Relaxed structures: V4C2Si

One point defect at a time was put into V4C2Si: C vacancy; Si vacancy; V vacancy (3-fold site). The perfect cell has 42 atoms. Its lattice was held, and the atoms relaxed.

V4C2Si (Cmcm), relaxed in r2SCAN:
{"group": "Cmcm", "cell": {"a": 3.037, "b": 9.735, "c": 10.281}, "sites": [["C", "8f", 0, 0.3642, 0.0609], ["Si", "4c", 0, 0.1082, 0.25], ["V", "4a", 0, 0, 0], ["V", "4c", 0, 0.4182, 0.25], ["V", "8f", 0, 0.2633, 0.6079]]}

V4C2Si (Cmcm), relaxed in PBEsol:
{"group": "Cmcm", "cell": {"a": 3.019, "b": 9.665, "c": 10.243}, "sites": [["C", "8f", 0, 0.3648, 0.0609], ["Si", "4c", 0, 0.1091, 0.25], ["V", "4a", 0, 0, 0], ["V", "4c", 0, 0.4183, 0.25], ["V", "8f", 0, 0.2628, 0.6076]]}

A neutral C vacancy in V4C2Si (Cmcm), 42-atom cell, relaxed in r2SCAN:
41
Lattice="4.555 4.8675 0 -4.555 4.8675 0 0 0 10.2813" pbc="T T T"
V 1.518 4.902 0.02
C 0.008 3.556 0.634
C 3.029 3.556 0.634
V 1.518 2.292 1.112
V -1.421 2.241 1.161
V -0.098 7.108 1.161
V -3.037 3.832 2.34
Si 1.518 5.962 2.54
Si 0.094 0.971 2.572
V 0 4.108 2.56
V 3.037 4.108 2.56
Si -1.613 5.839 2.572
V -1.492 2.282 4.027
V 1.518 2.354 4.044
V -0.027 7.149 4.027
C -3.037 3.524 4.452
C -0.011 3.554 4.506
C 3.048 3.554 4.506
V -4.538 4.859 5.119
V -1.536 4.859 5.119
V 1.518 4.878 5.153
C -3.037 6.193 5.763
C -0.006 6.189 5.767
C 3.043 6.189 5.767
V 1.518 7.44 6.237
V -0.004 2.566 6.255
V -1.515 7.434 6.255
Si -1.526 3.816 7.737
Si 1.518 3.835 7.714
V -3.037 5.666 7.723
V 0.008 5.696 7.727
V 3.029 5.696 7.727
Si 0.008 8.684 7.737
V 0.006 2.594 9.177
V -1.524 7.461 9.177
V 1.518 7.532 9.316
C -3.037 6.167 9.665
C -0.001 6.205 9.66
C 3.037 6.205 9.66
V -1.451 4.912 10.269
V 4.487 4.912 10.269

A neutral C vacancy in V4C2Si (Cmcm), 42-atom cell, relaxed in PBEsol:
41
Lattice="4.5286 4.8324 0 -4.5286 4.8324 0 0 0 10.2433" pbc="T T T"
V 1.51 4.864 0.02
C 0.007 3.535 0.631
C 3.012 3.535 0.631
V 1.51 2.278 1.105
V -1.412 2.226 1.154
V -0.098 7.058 1.154
V -3.019 3.802 2.348
Si 1.51 5.927 2.534
Si 0.097 0.97 2.567
V 0 4.079 2.55
V 3.019 4.079 2.55
Si -1.607 5.802 2.567
V -1.479 2.268 4.015
V 1.51 2.344 4.033
V -0.031 7.101 4.015
C -3.019 3.505 4.427
C -0.01 3.537 4.491
C 3.03 3.537 4.491
V -4.511 4.827 5.102
V -1.528 4.827 5.102
V 1.51 4.844 5.133
C -3.019 6.146 5.743
C -0.007 6.14 5.747
C 3.026 6.14 5.747
V -0.003 2.547 6.228
V -1.507 7.38 6.228
V 1.51 7.387 6.204
Si -1.516 3.78 7.709
Si 1.51 3.799 7.685
V -3.019 5.624 7.694
V 0.008 5.656 7.696
V 3.011 5.656 7.696
Si 0.007 8.612 7.709
V 0.006 2.569 9.149
V -1.516 7.401 9.149
V 1.51 7.466 9.276
C -3.019 6.113 9.632
C 0.003 6.158 9.624
C 3.017 6.158 9.624
V -1.438 4.878 10.224
V 4.457 4.878 10.224

A neutral Si vacancy in V4C2Si (Cmcm), 42-atom cell, relaxed in r2SCAN:
{"group": "Amm2", "cell": {"a": 10.281, "b": 9.11, "c": 9.735}, "sites": [["C", "4c", 0.1849, 0, 0.6956], ["C", "4c", 0.31, 0, 0.9679], ["C", "8f", 0.1876, 0.1669, 0.1976], ["C", "8f", 0.3086, 0.1657, 0.4676], ["Si", "2b", 0.5, 0, 0.2246], ["Si", "4d", 0, 0.1722, 0.942], ["Si", "4e", 0.5, 0.1655, 0.7236], ["V", "2a", 0, 0, 0.7585], ["V", "2b", 0.5, 0, 0.9161], ["V", "4c", 0.1411, 0, 0.0704], ["V", "4c", 0.2628, 0, 0.3267], ["V", "4c", 0.3544, 0, 0.5955], ["V", "4d", 0, 0.1558, 0.2573], ["V", "4e", 0.5, 0.1677, 0.4151], ["V", "8f", 0.1386, 0.1676, 0.5727], ["V", "8f", 0.2478, 0.1684, 0.8341], ["V", "8f", 0.3574, 0.168, 0.0955]]}

A neutral Si vacancy in V4C2Si (Cmcm), 42-atom cell, relaxed in PBEsol:
{"group": "Amm2", "cell": {"a": 10.243, "b": 9.057, "c": 9.665}, "sites": [["C", "4c", 0.1851, 0, 0.6964], ["C", "4c", 0.3098, 0, 0.9677], ["C", "8f", 0.1873, 0.1672, 0.1979], ["C", "8f", 0.3086, 0.1658, 0.4672], ["Si", "2b", 0.5, 0, 0.2234], ["Si", "4d", 0, 0.1712, 0.9429], ["Si", "4e", 0.5, 0.1653, 0.7231], ["V", "2a", 0, 0, 0.7582], ["V", "2b", 0.5, 0, 0.917], ["V", "4c", 0.1414, 0, 0.0708], ["V", "4c", 0.262, 0, 0.3269], ["V", "4c", 0.3541, 0, 0.5953], ["V", "4d", 0, 0.1558, 0.259], ["V", "4e", 0.5, 0.1676, 0.415], ["V", "8f", 0.1386, 0.1666, 0.5719], ["V", "8f", 0.2478, 0.1681, 0.8338], ["V", "8f", 0.3566, 0.1682, 0.0954]]}

A neutral V vacancy (3-fold site) in V4C2Si (Cmcm), 42-atom cell, relaxed in r2SCAN:
41
Lattice="4.555 4.8675 0 -4.555 4.8675 0 0 0 10.2813" pbc="T T T"
V -0.012 0.033 0.024
V -1.506 4.9 0.024
C -3.037 3.57 0.62
C -0.003 3.558 0.62
C 3.039 3.558 0.62
V -1.523 2.321 1.118
V 1.518 2.312 1.102
V 0.005 7.188 1.118
V -3.037 4.129 2.536
Si -0.024 1.081 2.581
V -0.002 4.06 2.584
V 3.039 4.06 2.584
Si -1.494 5.948 2.581
Si 1.518 5.921 2.599
V 1.518 2.338 4.036
V -1.571 2.311 4.103
V 0.053 7.178 4.103
C -0.016 3.548 4.537
C 3.053 3.548 4.537
C -3.037 3.571 4.507
V -4.521 4.844 5.114
V -1.552 4.844 5.114
V 1.518 4.933 5.225
C -3.037 6.164 5.764
C -0.035 6.164 5.803
C 3.072 6.164 5.803
V 0.012 2.525 6.244
V -1.531 7.392 6.244
Si -1.651 3.703 7.558
Si 0.133 8.571 7.558
Si 1.518 3.838 7.686
V -0.036 5.637 7.699
V 3.073 5.637 7.699
V -3.037 5.662 7.727
V -0.029 2.584 9.144
V -1.489 7.451 9.144
V 1.518 7.421 9.2
C -3.037 6.22 9.646
C -0.005 6.194 9.666
C 3.042 6.194 9.666
V 1.518 4.869 10.28

A neutral V vacancy (3-fold site) in V4C2Si (Cmcm), 42-atom cell, relaxed in PBEsol:
41
Lattice="4.5286 4.8324 0 -4.5286 4.8324 0 0 0 10.2433" pbc="T T T"
V -0.006 0.033 0.026
V -1.503 4.866 0.026
C -0.004 3.538 0.617
C 3.023 3.538 0.617
C -3.019 3.552 0.628
V -1.513 2.305 1.109
V 1.51 2.302 1.095
V 0.004 7.137 1.109
V -3.019 4.093 2.539
Si -0.023 1.081 2.574
V -0.002 4.033 2.573
V 3.021 4.033 2.573
Si -1.487 5.914 2.574
Si 1.51 5.892 2.594
V 1.51 2.323 4.024
V -1.558 2.302 4.09
V 0.048 7.134 4.09
C -3.019 3.545 4.523
C -0.01 3.533 4.52
C 3.029 3.533 4.52
V -4.502 4.817 5.092
V -1.536 4.817 5.092
V 1.51 4.894 5.204
C -3.019 6.115 5.741
C -0.021 6.132 5.792
C 3.04 6.132 5.792
V 0.019 2.506 6.217
V -1.529 7.338 6.217
Si -1.664 3.641 7.499
Si 0.154 8.474 7.499
Si 1.51 3.799 7.66
V -3.019 5.617 7.699
V -0.051 5.582 7.671
V 3.07 5.582 7.671
V -0.033 2.565 9.111
V -1.476 7.397 9.111
V 1.51 7.37 9.175
C -0.004 6.142 9.626
C 3.024 6.142 9.626
C -3.019 6.175 9.61
V 1.51 4.834 10.238
